Relaxed structures from a DFT study of Ni on Al's site in Y3Al5O12 (Ia-3d)

They can include metastable forms and reference structures, such as a clean host or a free molecule. Learned potentials proposed many of the starting structures, and made any amorphous part.

A periodic cell (Al39NiO96Y24, atomic moments summing to 1 μB), relaxed in r2SCAN:
160
Lattice="0 0 -12.0104 0 12.0104 0 12.0104 0 0" pbc="T T T"
Al 9.009 1.509 -11.994
Y 9.005 4.505 -12.007
Al 9.011 7.507 -12.007
Y 9.007 10.51 -12.006
O 5.401 1.787 -11.641
O 6.61 4.218 -11.643
O 0.603 7.804 -11.645
O 11.393 10.227 -11.641
O 7.799 0.367 -11.408
O 4.216 5.634 -11.408
O 10.222 6.369 -11.405
O 1.79 11.641 -11.391
O 9.604 2.642 -10.784
O 2.392 3.368 -10.803
O 8.405 8.644 -10.794
O 3.603 9.383 -10.8
Al 6.004 3.005 -10.509
Y 11.999 2.991 -10.498
Al 0.013 9.012 -10.502
Y 6.004 9.01 -10.509
O 0.367 5.41 -10.221
O 6.374 6.613 -10.223
O 5.636 11.409 -10.224
O 11.636 0.695 -10.104
O 3.368 1.219 -9.62
O 8.636 4.793 -9.609
O 2.635 7.227 -9.616
O 9.379 10.806 -9.603
O 7.215 2.398 -9.377
O 4.789 3.613 -9.38
O 10.797 8.412 -9.382
O 1.217 9.621 -9.373
Y 1.488 0.02 -8.992
Al 4.498 0.003 -9.011
Al 10.496 0.012 -8.965
Al 3.005 3.011 -9.011
Al 9 3.006 -8.996
Al 1.503 6.012 -9.01
Y 4.505 6.011 -9.007
Al 7.506 6.011 -9.006
Y 10.508 6.008 -9.006
Al 3.002 9.016 -9.008
Al 9.009 9.014 -9.004
Y 7.5 12.009 -9.002
O 1.23 2.427 -8.623
O 10.79 3.612 -8.632
O 4.79 8.408 -8.64
O 7.219 9.613 -8.641
O 9.347 1.218 -8.373
O 2.639 4.8 -8.406
O 8.641 7.224 -8.403
O 3.374 10.797 -8.4
O 5.633 0.605 -7.795
O 6.373 5.404 -7.793
O 0.368 6.612 -7.794
O 11.631 11.384 -7.767
Al -0.001 3.011 -7.503
Y 6.003 3.006 -7.507
Y -0.001 9.011 -7.504
Al 6.006 9.01 -7.507
O 3.615 2.637 -7.223
O 8.392 3.379 -7.214
O 2.398 8.638 -7.222
O 9.608 9.376 -7.214
O 1.789 0.371 -6.616
O 10.221 5.636 -6.607
O 4.219 6.373 -6.612
O 7.789 11.636 -6.607
O 11.398 1.789 -6.384
O 0.605 4.222 -6.37
O 6.609 7.793 -6.376
O 5.402 10.223 -6.372
Al 0 0 -6.005
Al 6.005 0 -6.005
Al 3.006 1.503 -6.012
Y 8.997 1.502 -5.998
Y 3.003 4.505 -6.008
Al 9.005 4.506 -6.001
Al 0 6.005 -6.005
Al 6.005 6.005 -6.005
Al 3.004 7.504 -6.009
Y 9.007 7.505 -6.003
Y 3.013 10.509 -6.013
Al 9.004 10.508 -5.998
O 6.608 1.788 -5.638
O 5.401 4.218 -5.635
O 11.405 7.789 -5.641
O 0.612 10.222 -5.626
O 4.222 0.374 -5.404
O 7.79 5.637 -5.398
O 1.788 6.375 -5.403
O 10.222 11.64 -5.394
O 2.402 2.635 -4.796
O 9.612 3.373 -4.788
O 3.618 8.632 -4.797
O 8.395 9.373 -4.787
Y 0.001 2.999 -4.506
Al 6.004 3.001 -4.504
Al 0 9 -4.507
Y 6.007 9.005 -4.503
O 0.38 0.626 -4.244
O 11.642 5.399 -4.216
O 5.637 6.607 -4.217
O 6.377 11.405 -4.215
O 8.636 1.213 -3.61
O 3.369 4.786 -3.607
O 9.371 7.21 -3.605
O 2.663 10.792 -3.637
O 4.791 2.397 -3.37
O 7.22 3.603 -3.37
O 1.22 8.398 -3.379
O 10.78 9.583 -3.387
Y 4.511 0.002 -3.008
Al 3.001 2.997 -3.006
Al 9.008 2.995 -3.002
Y 1.501 6.003 -3.004
Al 4.503 6 -3.005
Y 7.505 5.999 -3.003
Al 10.507 5.998 -3.001
Al 3.011 9.004 -3.015
Al 9.005 9 -3
Al 1.514 11.999 -3.046
Al 7.513 12.008 -2.999
Y 10.522 11.99 -3.019
O 10.793 2.389 -2.637
O 1.214 3.599 -2.628
O 7.221 8.398 -2.63
O 4.795 9.612 -2.634
O 2.631 1.205 -2.407
O 9.375 4.783 -2.394
O 3.373 7.217 -2.402
O 8.643 10.791 -2.39
O 0.373 11.315 -1.907
O 6.374 0.602 -1.786
O 5.635 5.397 -1.787
O 11.643 6.6 -1.789
Y 6.006 3 -1.501
Al 11.997 2.998 -1.508
Y 0.011 9.019 -1.512
Al 6.006 9.005 -1.501
O 8.407 2.628 -1.21
O 3.605 3.367 -1.216
O 9.618 8.642 -1.207
O 2.406 9.369 -1.227
O 10.22 0.37 -0.619
O 1.788 5.641 -0.605
O 7.794 6.376 -0.603
O 4.211 11.643 -0.602
O 0.617 1.783 -0.369
O 11.407 4.206 -0.366
O 5.4 7.792 -0.367
O 6.609 10.223 -0.368
Ni 0 -0.001 0
Al 6.005 0 0
Y 3.004 1.501 -0.004
Al 2.999 4.503 -0.003
Al 0 6.005 0
Al 6.005 6.005 0
Y 3.005 7.506 -0.003
Al 3 10.501 -0.016

A periodic cell (Al19NiO48Y12, net moment 1 μB), relaxed in HSE06:
80
Lattice="6.0052 6.0052 -6.0052 6.0052 6.0052 6.0052 6.0052 -6.0052 -6.0052" pbc="T T T"
O 11.646 0.691 -10.102
Al 10.502 0.011 -8.964
O 13.244 2.427 -8.621
O 9.349 1.214 -8.38
Al 12.014 3.01 -7.502
O 8.405 3.372 -7.221
O 7.794 -0.362 -6.603
O 6.612 -4.234 -6.374
O 11.403 1.794 -6.376
O 12.614 4.219 -6.363
Al 9.004 -1.501 -6.002
Al 6.006 0.002 -6.005
Y 9.002 1.503 -6.003
Al 9.005 4.502 -6.015
Y 15.016 4.503 -6.004
O 6.603 1.809 -5.647
O 10.218 -0.364 -5.398
O 7.783 5.641 -5.394
O 13.813 6.368 -5.406
O 8.394 -2.642 -4.799
O 14.417 2.647 -4.795
O 9.607 3.375 -4.797
Y 6.004 -3.018 -4.485
Al 6.018 3.011 -4.496
Y 12.012 3.002 -4.504
O 6.374 -0.592 -4.213
O 12.387 0.63 -4.239
O 11.648 5.406 -4.216
O 8.644 1.218 -3.61
O 15.383 4.804 -3.594
O 9.364 7.209 -3.608
O 4.799 2.409 -3.369
O 7.221 3.615 -3.361
O 13.225 8.402 -3.374
Al 3.005 -3 -3.002
Y 4.51 0.002 -3.009
Al 7.512 0.006 -3.001
Y 10.53 -0.014 -3.023
Al 3.005 3.005 -3.001
Al 9.01 3.005 -3.003
Y 7.495 6.024 -2.981
Al 10.507 6.003 -3.004
Y 13.502 6.008 -2.995
O 4.796 -2.395 -2.631
O 10.798 2.392 -2.642
O 13.221 3.601 -2.633
O 8.656 -1.198 -2.396
O 2.636 1.207 -2.409
O 9.377 4.79 -2.394
O 6.37 0.602 -1.79
O 5.634 5.38 -1.765
O 11.643 6.602 -1.79
Y 6.008 3.008 -1.498
Al 12.002 2.998 -1.507
Y 12.018 9.027 -1.522
O 8.412 2.633 -1.209
O 3.602 3.364 -1.207
O 9.627 8.652 -1.206
O 4.206 -0.361 -0.6
O 10.236 0.368 -0.609
O 7.803 6.376 -0.606
O 11.414 4.199 -0.357
Ni 0.002 0.001 -0.001
Al 6.006 0.002 0.001
Y 3.004 1.503 0
Al 9.014 1.508 0.01
Y 9.016 4.505 -0.002
Al 6.008 6.007 0.001
Al 9.016 7.513 -0.002
O 5.406 1.791 0.358
O 6.616 4.215 0.373
O 11.408 10.242 0.37
O 10.224 6.373 0.6
O 9.615 2.636 1.217
Al 6.006 2.999 1.499
O 8.67 4.794 2.373
O 4.776 3.584 2.616
Al 3.005 3.005 3.003
Al 7.519 5.998 2.96
O 6.375 5.318 4.097

A periodic cell (Al19NiO48Y12, charge -1, net moment 2 μB), relaxed in HSE06:
80
Lattice="6.0052 6.0052 -6.0052 6.0052 6.0052 6.0052 6.0052 -6.0052 -6.0052" pbc="T T T"
O 11.635 0.702 -10.106
Al 10.506 0.011 -8.971
O 13.232 2.416 -8.642
O 9.351 1.211 -8.38
Al 12.015 3.004 -7.516
O 8.425 3.376 -7.21
O 7.793 -0.382 -6.608
O 6.707 -4.099 -6.385
O 11.41 1.787 -6.388
O 12.608 4.212 -6.37
Al 9.011 -1.509 -6.005
Al 6.006 0 -6.007
Y 9 1.495 -6.006
Al 9.049 4.499 -5.995
Y 15.044 4.515 -6.011
O 6.636 1.774 -5.642
O 10.218 -0.363 -5.411
O 13.785 6.37 -5.376
O 7.913 5.628 -5.306
O 8.423 -2.633 -4.787
O 14.415 2.642 -4.792
O 9.64 3.342 -4.796
Y 6.013 -3.03 -4.517
Al 5.994 2.964 -4.499
Y 12.015 2.996 -4.508
O 6.369 -0.594 -4.213
O 12.376 0.631 -4.233
O 11.629 5.405 -4.22
O 8.648 1.214 -3.604
O 15.387 4.802 -3.589
O 9.378 7.227 -3.592
O 7.211 3.587 -3.377
O 13.226 8.409 -3.367
O 4.796 2.371 -3.343
Al 3.003 -3.002 -3.004
Y 4.507 -0.003 -2.999
Al 7.516 -0.003 -3.007
Y 10.522 -0.006 -2.975
Al 3.004 3.003 -3.004
Al 9.01 3.003 -3.004
Y 7.5 6.01 -3.031
Al 10.501 6.008 -3.002
Y 13.508 6.008 -3.011
O 13.223 3.635 -2.664
O 4.793 -2.404 -2.643
O 10.808 2.417 -2.631
O 8.64 -1.222 -2.417
O 2.631 1.204 -2.419
O 9.37 4.791 -2.405
O 6.388 0.6 -1.789
O 5.644 5.375 -1.776
O 11.647 6.6 -1.795
Y 6.004 3.012 -1.498
Al 12.024 3.042 -1.509
Y 12.007 9.037 -1.494
O 8.378 2.663 -1.212
O 3.603 3.364 -1.216
O 9.596 8.64 -1.223
O 10.106 0.378 -0.702
O 4.234 -0.365 -0.634
O 7.8 6.369 -0.596
O 11.381 4.231 -0.365
Ni 0.002 0 -0.002
Al 6.006 0 -0.001
Y 2.976 1.492 0.003
Al 8.97 1.507 -0.013
Y 9.018 4.51 -0.005
Al 6.006 6.005 -0.002
Al 9.007 7.516 -0.004
O 5.411 1.794 0.36
O 6.608 4.219 0.38
O 11.312 10.104 0.376
O 10.225 6.388 0.599
O 9.595 2.629 1.202
Al 6.004 3.001 1.507
O 8.668 4.794 2.37
O 4.785 3.59 2.631
Al 3.004 3.002 3
Al 7.513 5.994 2.962
O 6.385 5.304 4.098

A periodic cell (Al19NiO48Y12, charge -3), relaxed in HSE06:
80
Lattice="6.0052 6.0052 -6.0052 6.0052 6.0052 6.0052 6.0052 -6.0052 -6.0052" pbc="T T T"
O 11.629 0.788 -10.031
Al 10.514 0.008 -8.979
O 13.227 2.423 -8.66
O 9.345 1.196 -8.376
Al 12 3.003 -7.55
O 8.508 3.354 -7.251
O 7.79 -0.398 -6.614
O 6.818 -3.974 -6.415
O 11.411 1.786 -6.415
O 12.562 4.215 -6.387
Y 14.959 4.527 -6.098
Al 9.017 -1.512 -6.017
Al 6.009 0.015 -6.007
Al 12.006 -0.002 -6.005
Y 8.997 1.488 -5.998
Al 9.009 4.491 -5.994
O 6.677 1.754 -5.63
Ni 6.356 5.047 -5.524
O 10.222 -0.363 -5.437
O 13.738 6.385 -5.352
O 8.041 5.709 -5.207
O 8.461 -2.621 -4.783
O 14.377 2.645 -4.804
O 9.636 3.338 -4.799
Y 6.021 -3.1 -4.562
Al 6.055 3.029 -4.515
Y 12.002 2.992 -4.519
O 12.368 0.668 -4.25
O 6.382 -0.572 -4.222
O 11.598 5.409 -4.229
O 8.689 1.205 -3.6
O 15.376 4.818 -3.584
O 9.389 7.243 -3.594
O 13.242 8.41 -3.374
O 4.829 2.391 -3.343
O 7.262 3.481 -3.26
Al 3.027 -3.01 -3.021
Y 4.527 0.013 -3.016
Al 7.533 0.011 -3.019
Al 9.028 2.991 -2.973
Y 7.48 6.016 -3.036
Al 10.491 6.025 -2.997
Y 13.505 6.017 -3.023
Y 10.553 -0.017 -2.891
O 4.8 -2.387 -2.676
O 13.219 3.67 -2.705
O 10.823 2.448 -2.62
O 2.645 1.219 -2.474
O 8.616 -1.242 -2.45
O 9.378 4.801 -2.39
O 6.405 0.596 -1.784
O 5.641 5.355 -1.77
O 11.655 6.596 -1.797
Y 6.008 3.01 -1.49
Al 12.052 3.084 -1.513
Y 12.067 9.102 -1.451
O 9.502 8.595 -1.282
O 8.395 2.675 -1.169
O 3.608 3.38 -1.242
O 9.981 0.357 -0.783
O 4.213 -0.369 -0.662
O 7.793 6.36 -0.574
O 11.355 4.255 -0.372
Al 5.97 0.007 0
Y 2.945 1.516 -0.032
Al 8.961 1.488 -0.003
Y 9.03 4.511 -0.003
Al 9.003 7.531 -0.009
O 10.967 9.874 0.332
O 5.402 1.801 0.37
O 6.598 4.223 0.404
O 10.229 6.414 0.595
O 9.592 2.615 1.205
Al 5.997 3.004 1.531
O 8.699 4.807 2.332
O 4.783 3.59 2.649
Al 7.525 6.001 2.917
Al 3.006 2.991 2.987
Al 9.031 9.029 2.96
O 6.426 5.245 3.991

A periodic cell (Al19NiO48Y12, charge -2, net moment 1 μB), relaxed in HSE06:
80
Lattice="6.0052 6.0052 -6.0052 6.0052 6.0052 6.0052 6.0052 -6.0052 -6.0052" pbc="T T T"
O 11.626 0.695 -10.104
Al 10.492 0.029 -8.972
Al 15.003 2.995 -9.001
O 13.232 2.437 -8.627
O 9.332 1.224 -8.382
Al 12.011 3.009 -7.511
O 8.421 3.376 -7.207
O 7.794 -0.381 -6.611
O 6.709 -4.106 -6.39
O 11.39 1.8 -6.382
O 12.613 4.212 -6.364
Al 9.01 -1.505 -6
Al 12.002 0.013 -5.997
Y 8.995 1.496 -6.008
Al 9.052 4.498 -5.995
Y 15.043 4.516 -6.007
Ni 6.021 6 -5.992
O 6.631 1.764 -5.655
O 10.208 -0.356 -5.385
O 13.794 6.368 -5.375
O 7.916 5.62 -5.314
O 8.424 -2.624 -4.776
O 14.425 2.657 -4.78
O 9.66 3.337 -4.805
Y 6.005 -3.047 -4.513
Al 5.993 2.953 -4.509
Y 12.019 3 -4.511
O 6.376 -0.59 -4.217
O 12.371 0.65 -4.221
O 11.64 5.414 -4.231
O 8.656 1.205 -3.62
O 15.383 4.811 -3.588
O 9.387 7.23 -3.581
O 7.238 3.563 -3.435
O 13.218 8.411 -3.359
O 4.8 2.383 -3.347
Y 4.513 0.01 -3.004
Al 7.52 -0.003 -3.007
Y 10.523 -0.007 -2.971
Al 3.017 3.007 -2.988
Al 9.019 2.995 -3.012
Y 7.494 5.946 -2.962
Al 10.513 6.013 -3.015
Y 13.506 6.009 -3.014
O 13.22 3.64 -2.667
O 4.788 -2.404 -2.636
O 10.82 2.399 -2.637
O 8.646 -1.217 -2.409
O 2.629 1.209 -2.423
O 9.431 4.767 -2.429
O 6.399 0.583 -1.79
O 11.652 6.605 -1.801
O 5.572 5.405 -1.742
Al 12.026 3.039 -1.509
Y 6.078 3.087 -1.496
Y 12.007 9.036 -1.489
O 8.408 2.599 -1.237
O 3.582 3.371 -1.209
O 9.598 8.645 -1.214
O 10.128 0.361 -0.69
O 4.24 -0.367 -0.629
O 7.772 6.436 -0.575
O 11.398 4.231 -0.376
Y 8.945 4.512 -0.075
Al 6.011 0.016 -0.013
Y 2.981 1.49 0.027
Al 8.991 1.495 -0.008
Al 12 5.992 -0.004
Al 9.011 7.527 0.011
O 5.423 1.799 0.37
O 6.588 4.25 0.444
O 11.311 10.102 0.373
O 10.224 6.396 0.594
O 9.583 2.626 1.203
Al 5.991 3.002 1.52
O 8.664 4.801 2.389
O 4.775 3.587 2.648
Al 9.005 3.018 2.989
Al 7.511 5.997 2.967
O 6.382 5.303 4.102

A periodic cell (Al19NiO48Y12, charge -1, net moment 2 μB), relaxed in DD-RSH-CAM:
80
Lattice="6.0052 6.0052 -6.0052 6.0052 6.0052 6.0052 6.0052 -6.0052 -6.0052" pbc="T T T"
O 11.636 0.692 -10.094
Al 10.506 0.014 -8.964
O 13.23 2.432 -8.644
O 9.347 1.21 -8.39
Al 12.014 3.004 -7.516
O 8.442 3.377 -7.207
O 7.796 -0.378 -6.593
O 6.697 -4.087 -6.384
O 11.425 1.79 -6.384
O 12.592 4.209 -6.367
Al 9.011 -1.509 -6.006
Al 6.006 0 -6.007
Y 8.999 1.498 -6.005
Al 9.056 4.499 -5.992
Y 15.044 4.511 -6.011
O 6.624 1.774 -5.646
O 10.215 -0.359 -5.427
O 13.786 6.365 -5.389
O 7.926 5.629 -5.315
O 8.438 -2.635 -4.789
O 14.429 2.643 -4.794
O 9.63 3.338 -4.797
Y 6.013 -3.031 -4.515
Al 5.991 2.956 -4.499
Y 12.016 2.995 -4.507
O 6.366 -0.578 -4.21
O 12.372 0.619 -4.234
O 11.632 5.419 -4.217
O 8.65 1.212 -3.589
O 15.387 4.806 -3.572
O 9.375 7.224 -3.576
O 7.207 3.57 -3.377
O 13.224 8.423 -3.365
O 4.796 2.381 -3.339
Al 3.003 -3.002 -3.004
Y 4.507 -0.003 -2.998
Al 7.516 -0.002 -3.006
Y 10.521 -0.006 -2.975
Al 3.004 3.003 -3.004
Al 9.01 3.003 -3.004
Y 7.501 6.011 -3.031
Al 10.502 6.008 -3.002
Y 13.508 6.008 -3.012
O 13.222 3.625 -2.668
O 4.795 -2.418 -2.645
O 10.812 2.434 -2.631
O 8.643 -1.219 -2.433
O 2.631 1.2 -2.437
O 9.368 4.793 -2.419
O 6.385 0.585 -1.791
O 5.647 5.387 -1.776
O 11.65 6.585 -1.798
Y 6.003 3.013 -1.499
Al 12.027 3.049 -1.509
Y 12.007 9.037 -1.497
O 8.388 2.666 -1.212
O 3.589 3.363 -1.215
O 9.58 8.642 -1.221
O 10.093 0.376 -0.693
O 4.233 -0.36 -0.621
O 7.804 6.365 -0.58
O 11.393 4.231 -0.361
Ni 0.002 0 -0.002
Al 6.006 0.001 -0.001
Y 2.976 1.496 0.003
Al 8.963 1.507 -0.016
Y 9.019 4.507 -0.005
Al 6.006 6.005 -0.002
Al 9.008 7.516 -0.004
O 5.427 1.797 0.357
O 6.594 4.216 0.376
O 11.322 10.092 0.375
O 10.221 6.384 0.584
O 9.578 2.629 1.199
Al 6.004 3.001 1.507
O 8.673 4.795 2.38
O 4.788 3.575 2.634
Al 3.004 3.002 3
Al 7.513 5.991 2.954
O 6.384 5.314 4.086

A periodic cell (Al19NiO48Y12, charge -2, net moment 1 μB), relaxed in DD-RSH-CAM:
80
Lattice="6.0052 6.0052 -6.0052 6.0052 6.0052 6.0052 6.0052 -6.0052 -6.0052" pbc="T T T"
O 11.629 0.689 -10.087
Al 10.488 0.035 -8.966
Al 15.001 2.993 -9.001
O 13.226 2.457 -8.633
O 9.326 1.226 -8.395
Al 12.011 3.01 -7.509
O 8.435 3.374 -7.203
O 7.797 -0.377 -6.596
O 6.703 -4.093 -6.383
O 11.403 1.802 -6.38
O 12.598 4.207 -6.357
Al 9.008 -1.505 -5.998
Al 12.001 0.016 -5.996
Y 8.997 1.497 -6.005
Al 9.059 4.497 -5.994
Y 15.042 4.512 -6.01
Ni 6.024 5.999 -5.99
O 6.618 1.761 -5.662
O 10.204 -0.354 -5.401
O 13.795 6.363 -5.387
O 7.932 5.623 -5.326
O 8.437 -2.631 -4.779
O 14.44 2.663 -4.778
O 9.651 3.335 -4.806
Y 6 -3.042 -4.508
Al 5.99 2.943 -4.514
Y 12.013 2.994 -4.507
O 6.372 -0.573 -4.212
O 12.367 0.639 -4.223
O 11.645 5.431 -4.232
O 8.657 1.203 -3.608
O 15.382 4.814 -3.572
O 9.381 7.225 -3.566
O 7.237 3.545 -3.445
O 13.216 8.426 -3.356
O 4.806 2.393 -3.341
Y 4.511 0.013 -3.002
Al 7.523 -0.005 -3.007
Y 10.519 -0.005 -2.976
Al 3.018 3.008 -2.985
Al 9.021 2.993 -3.014
Al 10.516 6.014 -3.018
Y 13.507 6.008 -3.015
Y 7.499 5.928 -2.942
O 13.217 3.631 -2.67
O 4.79 -2.418 -2.638
O 10.824 2.412 -2.633
O 8.651 -1.216 -2.426
O 2.627 1.206 -2.44
O 9.439 4.766 -2.444
O 6.399 0.562 -1.793
O 11.657 6.588 -1.805
O 5.567 5.42 -1.74
Al 12.03 3.044 -1.508
Y 6.091 3.102 -1.5
Y 12.004 9.034 -1.494
O 8.418 2.597 -1.238
O 3.564 3.37 -1.207
O 9.581 8.65 -1.213
O 10.117 0.357 -0.68
O 4.241 -0.364 -0.619
O 7.774 6.441 -0.555
O 11.412 4.23 -0.37
Y 8.933 4.512 -0.09
Al 6.013 0.018 -0.015
Y 2.992 1.493 0.027
Al 8.987 1.492 -0.011
Al 11.998 5.99 -0.004
Al 9.012 7.534 0.014
O 5.442 1.807 0.364
O 6.573 4.248 0.446
O 11.32 10.088 0.37
O 10.217 6.394 0.577
O 9.566 2.627 1.196
Al 5.99 3.003 1.523
O 8.666 4.803 2.403
O 4.776 3.57 2.653
Al 9.004 3.021 2.987
Al 7.508 5.995 2.961
O 6.378 5.312 4.09

A periodic cell (Al19NiO48Y12, charge -3), relaxed in DD-RSH-CAM:
80
Lattice="6.0052 6.0052 -6.0052 6.0052 6.0052 6.0052 6.0052 -6.0052 -6.0052" pbc="T T T"
O 11.631 0.785 -9.99
Al 10.506 0.013 -8.954
O 13.228 2.445 -8.661
O 9.333 1.194 -8.377
Al 11.999 3.008 -7.552
O 8.531 3.351 -7.261
O 7.79 -0.403 -6.598
O 6.819 -3.948 -6.418
O 11.423 1.79 -6.423
O 12.55 4.212 -6.386
Y 14.964 4.525 -6.104
Al 9.016 -1.512 -6.013
Al 6.007 0.011 -6.007
Al 12.001 0.001 -6.004
Y 8.99 1.493 -5.997
Al 9 4.486 -5.991
O 6.653 1.743 -5.638
O 10.214 -0.356 -5.452
Ni 6.4 5.028 -5.53
O 13.741 6.379 -5.363
O 8.043 5.725 -5.22
O 8.486 -2.631 -4.784
O 14.399 2.65 -4.808
O 9.622 3.335 -4.798
Y 6.018 -3.109 -4.556
Al 6.06 3.02 -4.52
Y 11.997 2.99 -4.526
O 12.365 0.665 -4.259
O 6.378 -0.557 -4.217
O 11.599 5.42 -4.228
O 8.684 1.201 -3.585
O 15.377 4.82 -3.554
O 9.386 7.233 -3.565
O 13.241 8.427 -3.375
O 4.826 2.399 -3.344
O 7.253 3.468 -3.249
Al 3.033 -3.012 -3.023
Y 4.53 0.01 -3.012
Al 7.531 0.005 -3.015
Al 9.019 2.99 -2.971
Y 7.485 6.041 -3.011
Al 10.496 6.018 -2.998
Y 13.506 6.013 -3.033
Al 9.017 8.994 -3.012
Y 10.55 -0.017 -2.889
O 4.806 -2.402 -2.686
O 13.212 3.664 -2.714
O 10.823 2.464 -2.623
O 8.625 -1.239 -2.465
O 2.645 1.211 -2.492
O 9.372 4.803 -2.404
O 6.4 0.58 -1.784
O 5.64 5.364 -1.759
O 11.661 6.573 -1.804
Y 6.001 3.015 -1.489
Al 12.049 3.097 -1.519
Y 12.087 9.099 -1.461
O 9.486 8.601 -1.268
O 8.401 2.683 -1.164
O 3.59 3.374 -1.237
O 9.96 0.363 -0.787
O 4.21 -0.368 -0.644
O 7.795 6.354 -0.563
O 11.363 4.254 -0.366
Al 5.969 0.005 0.003
Y 2.948 1.515 -0.033
Al 8.949 1.492 -0.007
Y 9.035 4.51 -0.003
Al 9.001 7.526 -0.007
O 10.989 9.909 0.332
O 5.418 1.802 0.368
O 6.582 4.226 0.409
O 10.225 6.411 0.582
O 9.585 2.609 1.202
Al 5.995 3.005 1.528
O 8.708 4.809 2.329
O 4.785 3.563 2.655
Al 7.528 5.998 2.892
Al 9.03 9.03 2.96
O 6.427 5.235 3.944

A periodic cell (Al19NiO48Y12, net moment 3 μB), relaxed in DD-RSH-CAM:
80
Lattice="6.0052 6.0052 -6.0052 6.0052 6.0052 6.0052 6.0052 -6.0052 -6.0052" pbc="T T T"
O 11.647 0.62 -10.175
Al 10.502 -0.002 -8.992
O 13.223 2.416 -8.647
O 9.363 1.208 -8.412
Al 12.013 3.002 -7.512
O 8.423 3.368 -7.214
O 7.797 -0.367 -6.595
O 6.633 -4.166 -6.371
O 11.425 1.791 -6.377
O 12.601 4.209 -6.37
Al 9.009 -1.501 -6.007
Al 6.007 0 -6.007
Y 9.006 1.499 -6.009
Al 9.03 4.497 -6.006
Y 15.004 4.501 -6.012
O 6.602 1.788 -5.644
O 10.217 -0.36 -5.419
O 7.855 5.644 -5.376
O 13.797 6.369 -5.411
O 8.426 -2.637 -4.796
O 14.428 2.639 -4.797
O 9.61 3.356 -4.798
Y 6.013 -2.992 -4.502
Al 6.007 2.986 -4.499
Y 12.01 2.997 -4.511
O 6.369 -0.588 -4.212
O 12.374 0.595 -4.218
O 11.642 5.417 -4.216
O 8.646 1.209 -3.592
O 15.376 4.798 -3.59
O 9.375 7.22 -3.588
O 4.799 2.404 -3.358
O 7.214 3.588 -3.368
O 13.221 8.421 -3.365
Al 3.004 -3.002 -3.004
Y 4.51 0 -2.999
Al 7.509 -0.002 -3.004
Y 10.505 -0.004 -3.01
Al 3.004 3.003 -3.004
Al 9.009 3.003 -3.004
Y 7.513 6.01 -2.999
Al 10.509 6.007 -3.005
Y 13.509 6.005 -3.01
O 13.219 3.602 -2.651
O 4.798 -2.416 -2.644
O 10.805 2.418 -2.641
O 8.644 -1.214 -2.42
O 2.642 1.208 -2.419
O 9.372 4.796 -2.417
O 6.377 0.589 -1.792
O 5.645 5.41 -1.791
O 11.649 6.593 -1.796
Y 6.007 3.008 -1.498
Al 12.011 3.02 -1.51
Y 12.006 8.998 -1.507
O 8.409 2.65 -1.21
O 3.59 3.367 -1.212
O 9.593 8.643 -1.213
O 4.222 -0.363 -0.598
O 10.164 0.362 -0.633
O 7.802 6.366 -0.59
O 11.417 4.218 -0.364
Ni 0.001 0 -0.002
Al 6.007 0 -0.002
Y 3.014 1.505 0.003
Al 8.989 1.509 -0.003
Y 9.013 4.506 0.001
Al 6.006 6.006 -0.002
Al 9.009 7.506 -0.002
O 5.418 1.797 0.361
O 6.594 4.215 0.368
O 11.385 10.171 0.363
O 10.221 6.373 0.586
O 9.596 2.637 1.205
Al 6.006 3.004 1.503
O 8.656 4.798 2.403
O 4.795 3.59 2.638
Al 3.004 3.003 3.001
Al 7.517 6.008 2.983
O 6.372 5.386 4.166

A periodic cell (Al19NiO48Y12, charge +1), relaxed in HSE06:
80
Lattice="6.0052 6.0052 -6.0052 6.0052 6.0052 6.0052 6.0052 -6.0052 -6.0052" pbc="T T T"
O 11.659 0.582 -10.258
Al 10.498 -0.023 -9.022
O 13.217 2.391 -8.645
O 9.386 1.209 -8.424
Al 12.008 3 -7.502
O 8.39 3.356 -7.228
O 7.798 -0.351 -6.612
O 6.588 -4.251 -6.361
O 11.407 1.793 -6.359
O 12.617 4.216 -6.372
Al 9.005 -1.494 -6.01
Al 6.006 0.001 -6.007
Y 9.014 1.501 -6.007
Al 8.996 4.492 -6.031
Y 14.982 4.489 -6.008
O 6.593 1.808 -5.642
O 10.221 -0.364 -5.402
O 7.76 5.653 -5.426
O 13.818 6.371 -5.421
O 8.397 -2.637 -4.802
O 14.405 2.631 -4.797
O 9.595 3.381 -4.799
Y 6.006 -2.97 -4.491
Al 6.029 3.016 -4.493
Y 12.011 3.009 -4.507
O 6.372 -0.605 -4.218
O 12.376 0.588 -4.2
O 11.659 5.402 -4.216
O 8.637 1.211 -3.615
O 15.368 4.786 -3.623
O 9.374 7.211 -3.618
O 4.798 2.417 -3.382
O 7.226 3.622 -3.358
O 13.221 8.399 -3.377
Y 4.506 0.001 -3.011
Al 7.501 0.003 -3.001
Y 10.494 0 -3.037
Al 3.004 3.003 -3.005
Al 9.009 3.003 -3.005
Y 7.523 6.006 -2.973
Al 10.517 6.003 -3.009
Y 13.512 6.005 -2.999
O 10.791 2.385 -2.652
O 4.796 -2.393 -2.633
O 13.219 3.59 -2.627
O 8.644 -1.205 -2.392
O 2.65 1.221 -2.387
O 9.381 4.796 -2.395
O 6.358 0.604 -1.794
O 5.642 5.418 -1.809
O 11.646 6.611 -1.792
Y 6.007 2.997 -1.502
Al 11.988 2.99 -1.516
Y 12.011 8.977 -1.519
O 8.423 2.625 -1.21
O 3.613 3.375 -1.213
O 9.621 8.643 -1.208
O 4.199 -0.364 -0.589
O 10.258 0.353 -0.583
O 7.796 6.37 -0.608
O 11.425 4.199 -0.368
Ni 0.001 0.001 -0.002
Al 6.006 0 -0.002
Y 3.035 1.517 -0.002
Al 9.022 1.515 0.021
Y 9.003 4.506 -0.002
Al 6.006 6.006 -0.002
Al 9.012 7.5 0
O 5.4 1.791 0.362
O 6.61 4.214 0.35
O 11.43 10.257 0.351
O 10.219 6.358 0.602
O 9.628 2.65 1.218
Al 6.009 3.007 1.493
O 8.631 4.797 2.415
O 4.8 3.616 2.636
Al 3.003 3.003 3
Al 9.008 3.003 3
Al 7.52 6.029 3.013
O 6.359 5.424 4.249
